Computed properties of H2AlCl5 (P1)

H2AlCl5 was built from H2GaCl5 (P1) by replacing Ga by Al.

Our DFT code relaxed the cell in r2SCAN+D3(BJ), with our DFT code's soft PAW datasets, plane waves to 500 eV, Gaussian smearing of 0.02 eV. That geometry also served for G0W0@r2SCAN (VASP). A copy was also relaxed with rVV10 (our DFT code).

Computing times, on virtual CPUs of a shared Intel Xeon server
Method | k-points | One run
r2SCAN+D3(BJ) (our DFT code) | 6×4×4 | 3.2 min on 1 CPU
rVV10 (our DFT code) | 6×4×4 | 2.2 min on 1 CPU
DD-r2SCANH (VASP) | 3×2×2 | not given
HSE06+D3(BJ) (our DFT code) | 4×3×3 | 4.3 min on 1 CPU
G0W0@r2SCAN (VASP) | 3×2×2 | not given
evGW0@r2SCAN (VASP) | 3×2×2 | not given
G0W0+BSE (VASP) | 4×3×3 | not given
One run is the wall time to compute the 8-atom cell from scratch, at fixed geometry with those k-points, plus any analysis of its bands, orbitals and charges, which differs between methods. One run of DD-r2SCANH (VASP) leaves out the run for its permittivity. Semilocal runs correct the energies, forces and stresses of HSE06+D3(BJ) (our DFT code) for a coarse k-mesh, and a single run's time leaves them out. The time of a method with +BSE in its name includes its semilocal bands and screening, but not the run whose gap it borrows.

The G0W0@r2SCAN gap is rough, as its basis and k-mesh aren't fully converged.

The crystal is triclinic (P1). Its primitive cell in POSCAR format:
H2AlCl5
1.0
5.1359 -0.0107 0.1663
2.5311 5.9991 -0.4785
2.6664 0.5969 6.0168
H Cl Al
2 5 1
Direct
0.5838 0.804 0.9381
0.9469 0.3987 0.5787
0.1257 0.2812 0.8805
0.3314 0.736 0.0849
0.5531 0.0819 0.3099
0.7534 0.5138 0.4912
0.9029 0.8835 0.7603
0.9512 0.0215 0.0137

Band gap (eV): r2SCAN+D3(BJ) gives 6.05, G0W0@r2SCAN gives 8.86, rVV10 gives 4.84
Formation energy (eV/atom): r2SCAN+D3(BJ) gives −1.185, rVV10 gives −1.131
Volume per atom (Å³): r2SCAN+D3(BJ) gives 23.08, rVV10 gives 22.46
Bulk modulus (GPa): rVV10 gives 8

In r2SCAN+D3(BJ) the gap is nearly direct; the valence edge is mainly Cl p. The self-consistent evGW0@r2SCAN in the program VASP gives a band gap of 9.20 eV. Local-orbital LDA in the program SIESTA has no result, as its relaxation didn't settle in 14 steps. Excitons were added by the Bethe-Salpeter equation (G0W0+BSE, in VASP), on PBEsol bands moved rigidly to the gap of G0W0@r2SCAN. In tests, such excitons' binding energies lay up to 35% above those of published calculations. The ions are held still. In a polar crystal their screening weakens the real binding, at times severalfold if it is well under 1 eV. The equation's k-mesh and limited bands can put its refractive index 5% off, or 10% near the absorption edge. Too narrow a borrowed gap puts the excitons too low by as much, and an index too high. In G0W0+BSE, the lowest direct exciton's binding energy is 1.69 eV, the lowest bright exciton's energy is 7.24 eV and the mean refractive index at 589 nm is 1.66. The binding energy counts from the smallest direct gap, and that exciton is dark or weak.

At 0 K, r2SCAN+D3(BJ) finds no imaginary vibration at the zone centre.